Relaxed structures: Zr3Sn

Superlattices of Zr3Sn and Zr3Pb were built with (0001) interfaces. Each has n planes of Sn and then n of Pb, and n was varied. Each stands free: its atoms and lattice relaxed, so the two kinds of layer share one in-plane lattice. The two pure crystals are given unstrained, in the same structure.

Zr6SnPb (P-6m2), 1 + 1 superlattice, unstable to distortion according to a learned potential, relaxed in PBEsol (Quantum ESPRESSO):
{"group": "P-6m2", "cell": {"a": 6.246, "c": 5.154}, "sites": [["Pb", "1f", "2/3", "1/3", 0.5], ["Sn", "1c", "1/3", "2/3", 0], ["Zr", "3j", 0.3324, 0.1662, 0], ["Zr", "3k", 0.1673, 0.3345, 0.5]]}

Zr6SnPb (P-3m1), 2 + 2 superlattice, unstable to distortion according to a learned potential, relaxed in PBEsol (Quantum ESPRESSO):
{"group": "P-3m1", "cell": {"a": 6.243, "c": 10.319}, "sites": [["Pb", "2d", "1/3", "2/3", 0.1243], ["Sn", "2d", "1/3", "2/3", 0.6254], ["Zr", "6i", 0.1665, 0.3331, 0.8728], ["Zr", "6i", 0.167, 0.334, 0.377]]}

Zr3Pb (P63/mmc), relaxed in PBEsol (Quantum ESPRESSO):
{"group": "P6_3/mmc", "cell": {"a": 6.27, "c": 5.18}, "sites": [["Pb", "2c", "1/3", "2/3", 0.25], ["Zr", "6h", 0.1658, 0.3317, 0.75]]}
